Relaxed structures: HfNbPtS6

Biaxial strain was applied to HfNbPtS6 in the (0001) plane. Positive strain is tensile. The atoms and the rest of the lattice relaxed, so that the only stress is the imposed one.

HfNbPtS6 (P3m1), relaxed in r2SCAN+D3(BJ) (VASP):
{"group": "P3m1", "cell": {"a": 3.513, "c": 16.962}, "sites": [["Hf", "1a", 0, 0, 0.3289], ["Nb", "1a", 0, 0, 0.6737], ["Pt", "1a", 0, 0, 0.9974], ["S", "1b", "1/3", "2/3", 0.0708], ["S", "1b", "1/3", "2/3", 0.4161], ["S", "1b", "1/3", "2/3", 0.76], ["S", "1c", "2/3", "1/3", 0.2416], ["S", "1c", "2/3", "1/3", 0.5875], ["S", "1c", "2/3", "1/3", 0.9241]]}

HfNbPtS6 (P3m1), relaxed in rev-vdW-DF2 (VASP):
{"group": "P3m1", "cell": {"a": 3.514, "c": 16.817}, "sites": [["Hf", "1a", 0, 0, 0.3287], ["Nb", "1a", 0, 0, 0.674], ["Pt", "1a", 0, 0, 0.9973], ["S", "1b", "1/3", "2/3", 0.0724], ["S", "1b", "1/3", "2/3", 0.4178], ["S", "1b", "1/3", "2/3", 0.762], ["S", "1c", "2/3", "1/3", 0.2394], ["S", "1c", "2/3", "1/3", 0.5861], ["S", "1c", "2/3", "1/3", 0.9223]]}

HfNbPtS6 (P3m1), -1.5% biaxial strain in the (0001) plane, relaxed in r2SCAN+D3(BJ) (VASP):
{"group": "P3m1", "cell": {"a": 3.461, "c": 17.141}, "sites": [["Hf", "1a", 0, 0, 0.3295], ["Nb", "1a", 0, 0, 0.6728], ["Pt", "1a", 0, 0, 0.9977], ["S", "1b", "1/3", "2/3", 0.0721], ["S", "1b", "1/3", "2/3", 0.4171], ["S", "1b", "1/3", "2/3", 0.7595], ["S", "1c", "2/3", "1/3", 0.2417], ["S", "1c", "2/3", "1/3", 0.5861], ["S", "1c", "2/3", "1/3", 0.9234]]}

HfNbPtS6 (P3m1), -1.5% biaxial strain in the (0001) plane, relaxed in rev-vdW-DF2 (VASP):
{"group": "P3m1", "cell": {"a": 3.461, "c": 17.0}, "sites": [["Hf", "1a", 0, 0, 0.3293], ["Nb", "1a", 0, 0, 0.673], ["Pt", "1a", 0, 0, 0.9977], ["S", "1b", "1/3", "2/3", 0.0738], ["S", "1b", "1/3", "2/3", 0.4188], ["S", "1b", "1/3", "2/3", 0.7614], ["S", "1c", "2/3", "1/3", 0.2396], ["S", "1c", "2/3", "1/3", 0.5847], ["S", "1c", "2/3", "1/3", 0.9217]]}

HfNbPtS6 (P3m1), -3% biaxial strain in the (0001) plane, relaxed in r2SCAN+D3(BJ) (VASP):
{"group": "P3m1", "cell": {"a": 3.408, "c": 17.318}, "sites": [["Hf", "1a", 0, 0, 0.3301], ["Nb", "1a", 0, 0, 0.6719], ["Pt", "1a", 0, 0, 0.998], ["S", "1b", "1/3", "2/3", 0.0735], ["S", "1b", "1/3", "2/3", 0.4181], ["S", "1b", "1/3", "2/3", 0.7589], ["S", "1c", "2/3", "1/3", 0.2419], ["S", "1c", "2/3", "1/3", 0.5848], ["S", "1c", "2/3", "1/3", 0.9228]]}

HfNbPtS6 (P3m1), -3% biaxial strain in the (0001) plane, relaxed in rev-vdW-DF2 (VASP):
{"group": "P3m1", "cell": {"a": 3.408, "c": 17.182}, "sites": [["Hf", "1a", 0, 0, 0.3299], ["Nb", "1a", 0, 0, 0.672], ["Pt", "1a", 0, 0, 0.9981], ["S", "1b", "1/3", "2/3", 0.0753], ["S", "1b", "1/3", "2/3", 0.4199], ["S", "1b", "1/3", "2/3", 0.7607], ["S", "1c", "2/3", "1/3", 0.2399], ["S", "1c", "2/3", "1/3", 0.5833], ["S", "1c", "2/3", "1/3", 0.9211]]}

HfNbPtS6 (P3m1), -4.5% biaxial strain in the (0001) plane, relaxed in r2SCAN+D3(BJ) (VASP):
{"group": "P3m1", "cell": {"a": 3.355, "c": 17.494}, "sites": [["Hf", "1a", 0, 0, 0.3307], ["Nb", "1a", 0, 0, 0.6709], ["Pt", "1a", 0, 0, 0.9984], ["S", "1b", "1/3", "2/3", 0.0749], ["S", "1b", "1/3", "2/3", 0.4191], ["S", "1b", "1/3", "2/3", 0.7583], ["S", "1c", "2/3", "1/3", 0.2422], ["S", "1c", "2/3", "1/3", 0.5834], ["S", "1c", "2/3", "1/3", 0.922]]}

HfNbPtS6 (P3m1), -4.5% biaxial strain in the (0001) plane, relaxed in rev-vdW-DF2 (VASP):
{"group": "P3m1", "cell": {"a": 3.356, "c": 17.367}, "sites": [["Hf", "1a", 0, 0, 0.3306], ["Nb", "1a", 0, 0, 0.6708], ["Pt", "1a", 0, 0, 0.9986], ["S", "1b", "1/3", "2/3", 0.0768], ["S", "1b", "1/3", "2/3", 0.4209], ["S", "1b", "1/3", "2/3", 0.7598], ["S", "1c", "2/3", "1/3", 0.2402], ["S", "1c", "2/3", "1/3", 0.5817], ["S", "1c", "2/3", "1/3", 0.9204]]}

HfNbPtS6 (P3m1), -4.5% biaxial strain in the (0001) plane, other dimensions held, relaxed in r2SCAN+D3(BJ) (VASP):
{"group": "P3m1", "cell": {"a": 3.355, "c": 16.961}, "sites": [["Hf", "1a", 0, 0, 0.3299], ["Nb", "1a", 0, 0, 0.6718], ["Pt", "1a", 0, 0, 0.9983], ["S", "1b", "1/3", "2/3", 0.0768], ["S", "1b", "1/3", "2/3", 0.4208], ["S", "1b", "1/3", "2/3", 0.7616], ["S", "1c", "2/3", "1/3", 0.2389], ["S", "1c", "2/3", "1/3", 0.5819], ["S", "1c", "2/3", "1/3", 0.92]]}

HfNbPtS6 (P3m1), -4.5% biaxial strain in the (0001) plane, other dimensions held, relaxed in rev-vdW-DF2 (VASP):
{"group": "P3m1", "cell": {"a": 3.356, "c": 16.817}, "sites": [["Hf", "1a", 0, 0, 0.3297], ["Nb", "1a", 0, 0, 0.6719], ["Pt", "1a", 0, 0, 0.9985], ["S", "1b", "1/3", "2/3", 0.0788], ["S", "1b", "1/3", "2/3", 0.4226], ["S", "1b", "1/3", "2/3", 0.7635], ["S", "1c", "2/3", "1/3", 0.2366], ["S", "1c", "2/3", "1/3", 0.5802], ["S", "1c", "2/3", "1/3", 0.9182]]}
